SrEuCuO4 (I4mm)

This crystal was modelled from SrGdCuO4 (I4mm; itself made from Sr2CuO4 by substitution) by replacing Gd by Eu.

Method
Our DFT code relaxed the cell in LDA, with our DFT code's soft PAW datasets, plane waves to 420 eV, Gaussian smearing of 0.1 eV. That geometry also served for the hybrid HSEsol (our DFT code) and PW91+U (VASP; U = 6 eV on Eu f, U = 6 eV on Gd f). A copy was also relaxed with the machine-learned potential MACE-MPA-0.

Computing times, on virtual CPUs of a shared Intel Xeon (Granite Rapids) server
Method | k-points | One run
LDA (our DFT code) | 10×10×10 | 3.6 min on 1 CPU
PW91+U (VASP) | 10×10×10 | not given
r2SCAN (our DFT code) | 10×10×10 | 1.7 min on 8 CPUs
HSEsol (our DFT code) | 6×6×6 | 5 min on 8 CPUs
MACE-MPA-0 | n/a | under 1 s on 1 CPU
One run is the wall time to compute the 7-atom cell from scratch, at fixed geometry with those k-points, plus any analysis of its bands, orbitals and charges, which differs between methods.

The density of states is a broadened average over interpolated bands, and can be 20% or more from the value at the Fermi level itself. LDA: Without U the 4f levels lie too near the Fermi level. HSEsol: An open 4f shell can settle in one of several states, which need not be the lowest. PW91+U: An open 4f shell can settle in one of several states. Bulk SrEuCuO4 was computed with parallel spins. At its relaxed geometry under LDA, the lower of two antiparallel starts ends about 25 meV per magnetic atom higher, and no other order was tried.

Properties
Formation energy (eV/atom): LDA gives −2.379, MACE-MPA-0 gives −2.110
Spin moment per atom (μB): LDA gives 0.87, HSEsol gives 0.79, PW91+U gives 0.86
Volume per atom (Å³): LDA gives 11.94, MACE-MPA-0 gives 13.07
Bulk modulus (GPa): MACE-MPA-0 gives 125
Density of states at E_F (states/eV per atom): LDA gives 1.12, PW91+U gives 0.28

It has no band gap in LDA, and the states at the Fermi level are mainly Eu f.

Stability
At 0 K, MACE-MPA-0 finds no imaginary vibration in a supercell of 56 atoms.

Structure
The crystal is tetragonal, I4mm (No. 107), with a = 3.740 Å, c = 11.949 Å. Its sites are O 4b (0, 1/2, 0.0073), 2a (0, 0, 0.8289), 2a (0, 0, 0.1615); Cu 2a (0, 0, 0.9974); Sr 2a (0, 0, 0.3588); Eu 2a (0, 0, 0.6389).